Relaxed structures: SnGe8Si3

In SnGe8Si3, one Ge atom in 16 (site 6 of 8) was replaced by Al or Ga. All runs used one cell of 24 atoms, in which the atoms and the lattice relaxed.

SnGe8Si3 (P1), relaxed in r2SCAN:
24
Lattice="-2.3296 4.0228 6.5723 2.3291 4.0238 -6.573 -10.4414 -2.0111 0.0146" pbc="T T T"
Ge -8.121 2.013 -6.511
Si -8.129 2.013 -4.078
Sn -4.659 4.024 -4.069
Si -5.945 2.012 -3.231
Ge -2.197 4.024 -3.198
Ge -5.811 2.012 -0.86
Ge -5.811 6.035 -0.86
Ge -9.309 0 -0.832
Si -2.283 0 -0.783
Ge -9.309 4.024 -0.833
Si -2.283 4.024 -0.784
Ge -6.968 0 -0.083
Ge -6.969 4.024 -0.083
Ge -3.457 2.012 -0.039
Ge -3.458 6.035 -0.04
Ge -10.45 2.012 0.061
Si -10.458 2.012 2.494
Ge -3.447 2.012 2.451
Sn -6.989 4.023 2.504
Ge -3.447 6.035 2.45
Ge -11.581 0.001 3.265
Si -8.275 2.012 3.341
Ge -11.581 4.024 3.264
Ge -4.526 4.023 3.375

SnGe8Si3 (P1), relaxed in PBEsol:
24
Lattice="-2.3314 4.0195 6.5655 2.3306 4.0213 -6.5669 -10.4338 -2.0091 0.02" pbc="T T T"
Ge -8.112 2.012 -6.499
Si -8.122 2.012 -4.071
Sn -4.652 4.021 -4.059
Si -5.942 2.011 -3.224
Ge -2.191 4.021 -3.19
Ge -5.804 2.011 -0.855
Ge -5.805 6.031 -0.856
Ge -9.305 0.001 -0.827
Si -2.281 0.001 -0.778
Ge -9.305 4.021 -0.828
Si -2.281 4.021 -0.778
Ge -6.965 0.001 -0.079
Ge -6.965 4.021 -0.08
Ge -3.454 2.011 -0.042
Ge -3.455 6.031 -0.042
Ge -10.443 2.011 0.068
Ge -3.446 2.01 2.445
Ge -3.446 6.03 2.445
Si -10.453 2.011 2.496
Sn -6.983 4.02 2.507
Ge -11.572 0.001 3.265
Si -8.273 2.01 3.342
Ge -11.573 4.021 3.264
Ge -4.522 4.02 3.376

SnGe8Si3 (P1), relaxed in r2SCAN+rVV10:
24
Lattice="-2.3224 4.0102 6.552 2.3219 4.0112 -6.5528 -10.4084 -2.0047 0.0147" pbc="T T T"
Ge -8.094 2.007 -6.491
Si -8.104 2.006 -4.066
Sn -4.642 4.011 -4.056
Si -5.926 2.006 -3.22
Ge -2.188 4.011 -3.188
Ge -5.792 2.005 -0.855
Ge -5.792 6.016 -0.856
Ge -9.28 0.001 -0.83
Si -2.276 0 -0.78
Ge -9.28 4.011 -0.831
Si -2.276 4.011 -0.78
Ge -6.947 0 -0.083
Ge -6.947 4.011 -0.083
Ge -3.447 2.006 -0.04
Ge -3.448 6.016 -0.04
Ge -10.416 2.006 0.062
Ge -3.437 2.005 2.442
Ge -3.437 6.016 2.441
Si -10.426 2.006 2.487
Sn -6.964 4.011 2.496
Ge -11.545 0.001 3.254
Si -8.249 2.005 3.332
Ge -11.546 4.011 3.254
Ge -4.51 4.011 3.365

Al substituting for Ge (site 6 of 8) in SnGe8Si3 (P1), 1 in 16, relaxed in r2SCAN:
24
Lattice="-2.339 4.0197 6.5925 2.3405 4.001 -6.5805 -10.5085 -2.007 0.0042" pbc="T T T"
Ge -8.176 1.967 -6.518
Si -8.179 1.982 -4.102
Sn -4.69 3.996 -4.069
Si -6.019 1.975 -3.249
Ge -2.228 4.016 -3.205
Ge -5.847 2.007 -0.871
Ge -9.371 4.011 -0.857
Ge -9.382 -0.003 -0.837
Si -2.29 0.002 -0.783
Si -2.294 4.006 -0.779
Ge -5.838 6.013 -0.849
Ge -7.037 -0.001 -0.091
Ge -7.049 4.007 -0.076
Ge -3.501 2.002 -0.035
Ge -3.476 6.015 -0.025
Ge -10.516 2.026 0.068
Ge -3.445 2.001 2.446
Si -10.508 2.03 2.494
Sn -6.972 4.023 2.522
Ge -3.455 6.023 2.472
Al -11.652 0.001 3.257
Si -8.338 2.03 3.345
Ge -11.646 4.015 3.269
Ge -4.532 4 3.389

Al substituting for Ge (site 6 of 8) in SnGe8Si3 (P1), 1 in 16, relaxed in PBEsol:
24
Lattice="-2.3364 4.0147 6.585 2.3379 3.9945 -6.5721 -10.4947 -2.0041 0.0048" pbc="T T T"
Ge -8.165 1.963 -6.508
Si -8.168 1.977 -4.097
Sn -4.685 3.99 -4.059
Si -6.012 1.969 -3.246
Ge -2.225 4.011 -3.198
Ge -5.84 2.005 -0.87
Ge -9.363 4.005 -0.861
Ge -9.374 -0.002 -0.835
Si -2.287 0.003 -0.779
Si -2.291 3.999 -0.775
Ge -5.831 6.004 -0.845
Ge -7.03 -0.001 -0.088
Ge -7.044 4.001 -0.073
Ge -3.498 2 -0.038
Ge -3.472 6.006 -0.027
Ge -10.503 2.025 0.071
Ge -3.436 1.996 2.439
Si -10.495 2.029 2.492
Sn -6.956 4.018 2.523
Ge -3.453 6.016 2.467
Al -11.629 0.002 3.248
Si -8.328 2.031 3.342
Ge -11.632 4.011 3.266
Ge -4.519 3.992 3.389

Al substituting for Ge (site 6 of 8) in SnGe8Si3 (P1), 1 in 16, relaxed in r2SCAN+rVV10:
24
Lattice="-2.3301 4.0055 6.5708 2.3322 3.9902 -6.5606 -10.4762 -2.0015 0.0026" pbc="T T T"
Ge -8.151 1.963 -6.5
Si -8.154 1.974 -4.091
Sn -4.674 3.984 -4.058
Si -6.001 1.969 -3.241
Ge -2.221 4.004 -3.196
Ge -5.829 2.001 -0.869
Ge -9.342 3.998 -0.857
Ge -9.355 -0.003 -0.837
Si -2.283 0.002 -0.781
Si -2.287 3.993 -0.777
Ge -5.82 5.993 -0.846
Ge -7.017 -0.002 -0.092
Ge -7.027 3.994 -0.077
Ge -3.492 1.996 -0.038
Ge -3.467 5.996 -0.028
Ge -10.483 2.02 0.066
Ge -3.434 1.992 2.434
Si -10.475 2.023 2.484
Sn -6.944 4.009 2.513
Ge -3.445 6.004 2.461
Al -11.615 0 3.244
Si -8.311 2.024 3.334
Ge -11.611 4.002 3.256
Ge -4.513 3.986 3.378

Ga substituting for Ge (site 6 of 8) in SnGe8Si3 (P1), 1 in 16, relaxed in r2SCAN:
24
Lattice="-2.337 4.0115 6.5814 2.337 3.9936 -6.5704 -10.4953 -2.0012 0.0047" pbc="T T T"
Ge -8.165 1.967 -6.508
Si -8.179 2.001 -4.087
Sn -4.68 3.992 -4.063
Si -6.014 1.977 -3.242
Ge -2.22 4.01 -3.198
Ge -5.836 2.005 -0.866
Ge -9.359 4.005 -0.876
Ge -9.37 -0.001 -0.838
Si -2.286 0.004 -0.78
Si -2.29 3.998 -0.776
Ge -5.831 6.002 -0.849
Ge -7.028 0 -0.091
Ge -7.043 4 -0.082
Ge -3.491 2 -0.027
Ge -3.473 6.004 -0.026
Ge -10.503 2.023 0.067
Si -10.51 2.004 2.496
Ge -3.422 2.001 2.456
Sn -6.974 4.014 2.513
Ge -3.452 6.011 2.468
Ga -11.633 0.001 3.243
Si -8.337 2.021 3.339
Ge -11.632 4.008 3.261
Ge -4.532 3.992 3.384

Ga substituting for Ge (site 6 of 8) in SnGe8Si3 (P1), 1 in 16, relaxed in PBEsol:
24
Lattice="-2.3349 4.0064 6.5738 2.3346 3.9871 -6.5621 -10.4826 -1.9979 0.0054" pbc="T T T"
Ge -8.154 1.962 -6.498
Si -8.171 1.999 -4.081
Sn -4.675 3.986 -4.053
Si -6.008 1.972 -3.239
Ge -2.217 4.006 -3.191
Ge -5.828 2.003 -0.864
Ge -9.352 3.999 -0.882
Ge -9.363 0 -0.837
Si -2.283 0.005 -0.776
Si -2.286 3.991 -0.772
Ge -5.824 5.993 -0.846
Ge -7.022 0 -0.089
Ge -7.039 3.994 -0.08
Ge -3.489 1.997 -0.028
Ge -3.469 5.995 -0.027
Ge -10.489 2.022 0.071
Si -10.5 2.001 2.495
Ge -3.413 1.998 2.451
Sn -6.961 4.008 2.514
Ge -3.45 6.004 2.463
Ga -11.614 0.002 3.236
Si -8.329 2.022 3.335
Ge -11.618 4.004 3.257
Ge -4.522 3.985 3.384

Ga substituting for Ge (site 6 of 8) in SnGe8Si3 (P1), 1 in 16, relaxed in r2SCAN+rVV10:
24
Lattice="-2.3282 3.9975 6.5596 2.3288 3.9817 -6.5496 -10.4622 -1.9955 0.0032" pbc="T T T"
Ge -8.139 1.961 -6.489
Si -8.155 1.995 -4.075
Sn -4.663 3.979 -4.051
Si -5.995 1.971 -3.233
Ge -2.212 3.998 -3.188
Ge -5.817 1.998 -0.863
Ge -9.331 3.991 -0.877
Ge -9.342 -0.001 -0.837
Si -2.279 0.004 -0.777
Si -2.283 3.985 -0.774
Ge -5.812 5.982 -0.846
Ge -7.007 0 -0.092
Ge -7.021 3.986 -0.084
Ge -3.482 1.993 -0.029
Ge -3.463 5.984 -0.027
Ge -10.469 2.016 0.066
Ge -3.41 1.993 2.444
Si -10.478 1.996 2.487
Sn -6.947 3.999 2.504
Ge -3.441 5.992 2.458
Ga -11.596 0.001 3.231
Ge -11.596 3.995 3.248
Si -8.31 2.015 3.328
Ge -4.513 3.978 3.372
